Relaxed structures: InB7N8

In InB7N8, every In atom was replaced by Sc or Sb. Each began in the structure of InB7N8, and the atoms and the lattice relaxed within its symmetry.

ScB7N8 (Cmm2), unstable to distortion according to a learned potential, relaxed in rev-vdW-DF2 (VASP):
{"group": "Cmm2", "cell": {"a": 5.333, "b": 11.85, "c": 4.55}, "sites": [["B", "2b", 0, 0.5, 0.3247], ["B", "4c", 0.25, 0.25, 0.1624], ["B", "4d", 0.2348, 0.5, 0.8362], ["B", "4e", 0, 0.2472, 0.6675], ["N", "2a", 0, 0, 0.7566], ["N", "2b", 0, 0.5, 0.647], ["N", "4c", 0.25, 0.25, 0.8313], ["N", "4d", 0.2017, 0.5, 0.1381], ["N", "4e", 0, 0.2411, 0.3313], ["Sc", "2a", 0, 0, 0.3381]]}
